Relaxed structures: SnSiO4

The amount of P in SnSiO4 was varied, by putting it in place of one O atom (site 1 of 2) in cells of 24 and 12 atoms. In each cell the atoms and the lattice relaxed.

P substituting for O (site 1 of 2) in SnSiO4 (C2221), 6.25% P, spin-polarized, relaxed in PBEsol (VASP):
24
Lattice="7.3915 0.142 -0.1014 -0.1432 -7.4068 0.1218 -3.5189 3.7574 -7.5153" pbc="T T T"
Si -2.41 -3.644 -7.33
O -3.263 2.476 -7.253
O 2.403 0.425 -6.192
O -1.536 -3.539 -5.959
Sn 3.889 1.612 -5.708
Sn -0.016 -2.306 -5.574
O -2.023 0.278 -5.178
O 1.308 -3.592 -4.892
O 3.393 -4.869 -3.92
O -0.468 -1.387 -3.897
Si -1.298 0.006 -3.728
Si 2.328 -3.656 -3.63
O 3.14 -2.246 -3.465
O -0.302 1.263 -3.404
O 5.024 0.051 -2.589
O 1.599 -3.98 -2.195
Sn 3.646 -1.157 -1.947
Sn 0.055 -5.076 -1.75
O 6.117 -3.565 -1.422
O 2.087 -0.161 -1.345
P 3.826 -5.198 -0.338
O 4.234 -2.064 -0.325
O 0.229 -6.031 -0.061
Si 5.15 -3.401 -0.109

P substituting for O (site 1 of 2) in SnSiO4 (C2221), 12.5% P, spin-polarized, relaxed in PBEsol (VASP):
12
Lattice="3.6204 -3.6716 0.0397 3.9344 3.9865 -0.2117 -0.1804 -0.2624 7.4652" pbc="T T T"
Si 1.502 0.221 -0.03
O 2.312 0.236 1.375
Sn 3.813 1.524 1.731
O 5.232 0.282 2.292
O 3.348 2.373 3.442
Si 6.051 0.04 3.682
O 3.07 -2.648 4.185
O 5.055 -0.186 4.972
Sn 3.684 -1.432 5.552
O 2.215 -0.257 6.067
P 3.734 2.323 6.979
O 4.14 -2.292 7.245
